Relaxed structures: ScGaN2

In ScGaN2, every Sc atom was replaced by Al, Y or Bi. Each began in the structure of ScGaN2, and the atoms and the lattice relaxed within its symmetry.

YGaN2 (R-3m), unstable to distortion according to a learned potential, relaxed in PBE (Quantum ESPRESSO):
{"group": "R-3m", "cell": {"a": 3.313, "c": 15.417}, "sites": [["Ga", "3b", 0, 0, 0.5], ["N", "6c", 0, 0, 0.243], ["Y", "3a", 0, 0, 0]]}

BiGaN2 (R-3m), unstable to distortion according to a learned potential, relaxed in PBE (Quantum ESPRESSO):
{"group": "R-3m", "cell": {"a": 3.336, "c": 16.623}, "sites": [["Bi", "3a", 0, 0, 0], ["Ga", "3b", 0, 0, 0.5], ["N", "6c", 0, 0, 0.2339]]}

YGaN2 (R-3m), held on the lattice of ScGaN2, relaxed in PBE (Quantum ESPRESSO):
{"group": "R-3m", "cell": {"a": 3.138, "c": 14.913}, "sites": [["Ga", "3b", 0, 0, 0.5], ["N", "6c", 0, 0, 0.2413], ["Y", "3a", 0, 0, 0]]}
